Relaxed structures: W3MoS8

In W3MoS8, every S atom was replaced by O, Se or Te. Each began in the structure of W3MoS8, and the atoms and the lattice relaxed within its symmetry.

W3MoO8 (P-6m2), relaxed in rVV10:
{"group": "P-6m2", "cell": {"a": 2.856, "c": 19.9}, "sites": [["Mo", "1e", "2/3", "1/3", 0], ["O", "2h", "1/3", "2/3", 0.0618], ["O", "2h", "1/3", "2/3", 0.4375], ["O", "2i", "2/3", "1/3", 0.1871], ["O", "2i", "2/3", "1/3", 0.3121], ["W", "1f", "2/3", "1/3", 0.5], ["W", "2h", "1/3", "2/3", 0.2496]]}

W3MoSe8 (P-6m2), held on the lattice of W3MoS8, relaxed in rVV10:
{"group": "P-6m2", "cell": {"a": 3.214, "c": 24.937}, "sites": [["Mo", "1e", "2/3", "1/3", 0], ["Se", "2h", "1/3", "2/3", 0.0687], ["Se", "2h", "1/3", "2/3", 0.4308], ["Se", "2i", "2/3", "1/3", 0.1804], ["Se", "2i", "2/3", "1/3", 0.3189], ["W", "1f", "2/3", "1/3", 0.5], ["W", "2h", "1/3", "2/3", 0.2497]]}
